Relaxed structures: CuSnBi

In CuSnBi, every Sn atom was replaced by Mg, Zn, Ge or Pb. Each began in the structure of CuSnBi, and the atoms and the lattice relaxed within its symmetry.

CuSnBi (F-43m), relaxed in optB88-vdW (VASP):
{"group": "F-43m", "cell": {"a": 6.701}, "sites": [["Bi", "4d", 0.25, 0.25, 0.75], ["Cu", "4a", 0, 0, 0], ["Sn", "4c", 0.25, 0.25, 0.25]]}

CuMgBi (F-43m), relaxed in optB88-vdW (VASP):
{"group": "F-43m", "cell": {"a": 6.426}, "sites": [["Bi", "4d", 0.25, 0.25, 0.75], ["Cu", "4a", 0, 0, 0], ["Mg", "4c", 0.25, 0.25, 0.25]]}

CuMgBi (F-43m), relaxed in HSE06 (our DFT code):
{"group": "F-43m", "cell": {"a": 6.381}, "sites": [["Bi", "4d", 0.25, 0.25, 0.75], ["Cu", "4a", 0, 0, 0], ["Mg", "4c", 0.25, 0.25, 0.25]]}

CuMgBi (F-43m), relaxed in LDA (CP2K):
{"group": "F-43m", "cell": {"a": 6.303}, "sites": [["Bi", "4d", 0.25, 0.25, 0.75], ["Cu", "4a", 0, 0, 0], ["Mg", "4c", 0.25, 0.25, 0.25]]}

CuZnBi (F-43m), relaxed in optB88-vdW (VASP):
{"group": "F-43m", "cell": {"a": 6.313}, "sites": [["Bi", "4d", 0.25, 0.25, 0.75], ["Cu", "4a", 0, 0, 0], ["Zn", "4c", 0.25, 0.25, 0.25]]}

CuZnBi (F-43m), relaxed in LDA (CP2K):
{"group": "F-43m", "cell": {"a": 6.141}, "sites": [["Bi", "4d", 0.25, 0.25, 0.75], ["Cu", "4a", 0, 0, 0], ["Zn", "4c", 0.25, 0.25, 0.25]]}

CuGeBi (F-43m), unstable to distortion according to a learned potential, relaxed in optB88-vdW (VASP):
{"group": "F-43m", "cell": {"a": 6.47}, "sites": [["Bi", "4d", 0.25, 0.25, 0.75], ["Cu", "4a", 0, 0, 0], ["Ge", "4c", 0.25, 0.25, 0.25]]}

CuGeBi (F-43m), unstable to distortion according to a learned potential, relaxed in r2SCAN (VASP):
{"group": "F-43m", "cell": {"a": 6.381}, "sites": [["Bi", "4d", 0.25, 0.25, 0.75], ["Cu", "4a", 0, 0, 0], ["Ge", "4c", 0.25, 0.25, 0.25]]}

CuGeBi (F-43m), unstable to distortion according to a learned potential, relaxed in HSE06 (our DFT code):
{"group": "F-43m", "cell": {"a": 6.402}, "sites": [["Bi", "4d", 0.25, 0.25, 0.75], ["Cu", "4a", 0, 0, 0], ["Ge", "4c", 0.25, 0.25, 0.25]]}

CuGeBi (F-43m), unstable to distortion according to a learned potential, relaxed in LDA (CP2K):
{"group": "F-43m", "cell": {"a": 6.301}, "sites": [["Bi", "4d", 0.25, 0.25, 0.75], ["Cu", "4a", 0, 0, 0], ["Ge", "4c", 0.25, 0.25, 0.25]]}

CuPbBi (F-43m), relaxed in optB88-vdW (VASP):
{"group": "F-43m", "cell": {"a": 6.821}, "sites": [["Bi", "4d", 0.25, 0.25, 0.75], ["Cu", "4a", 0, 0, 0], ["Pb", "4c", 0.25, 0.25, 0.25]]}

CuPbBi (F-43m), relaxed in r2SCAN (VASP):
{"group": "F-43m", "cell": {"a": 6.76}, "sites": [["Bi", "4d", 0.25, 0.25, 0.75], ["Cu", "4a", 0, 0, 0], ["Pb", "4c", 0.25, 0.25, 0.25]]}

CuPbBi (F-43m), relaxed in HSE06 (our DFT code):
{"group": "F-43m", "cell": {"a": 6.777}, "sites": [["Bi", "4d", 0.25, 0.25, 0.75], ["Cu", "4a", 0, 0, 0], ["Pb", "4c", 0.25, 0.25, 0.25]]}

CuPbBi (F-43m), relaxed in LDA (CP2K):
{"group": "F-43m", "cell": {"a": 6.618}, "sites": [["Bi", "4d", 0.25, 0.25, 0.75], ["Cu", "4a", 0, 0, 0], ["Pb", "4c", 0.25, 0.25, 0.25]]}

CuZnBi (F-43m), held on the lattice of CuSnBi, relaxed in PBEsol (our DFT code):
{"group": "F-43m", "cell": {"a": 6.574}, "sites": [["Bi", "4d", 0.25, 0.25, 0.75], ["Cu", "4a", 0, 0, 0], ["Zn", "4c", 0.25, 0.25, 0.25]]}

CuZnBi (F-43m), held on the lattice of CuSnBi, relaxed in optB88-vdW (VASP):
{"group": "F-43m", "cell": {"a": 6.7}, "sites": [["Bi", "4d", 0.25, 0.25, 0.75], ["Cu", "4a", 0, 0, 0], ["Zn", "4c", 0.25, 0.25, 0.25]]}

CuZnBi (F-43m), held on the lattice of CuSnBi, relaxed in r2SCAN (VASP):
{"group": "F-43m", "cell": {"a": 6.629}, "sites": [["Bi", "4d", 0.25, 0.25, 0.75], ["Cu", "4a", 0, 0, 0], ["Zn", "4c", 0.25, 0.25, 0.25]]}

CuZnBi (F-43m), held on the lattice of CuSnBi, relaxed in HSE06 (our DFT code):
{"group": "F-43m", "cell": {"a": 6.647}, "sites": [["Bi", "4d", 0.25, 0.25, 0.75], ["Cu", "4a", 0, 0, 0], ["Zn", "4c", 0.25, 0.25, 0.25]]}

CuZnBi (F-43m), held on the lattice of CuSnBi, relaxed in LDA (CP2K):
{"group": "F-43m", "cell": {"a": 6.53}, "sites": [["Bi", "4d", 0.25, 0.25, 0.75], ["Cu", "4a", 0, 0, 0], ["Zn", "4c", 0.25, 0.25, 0.25]]}
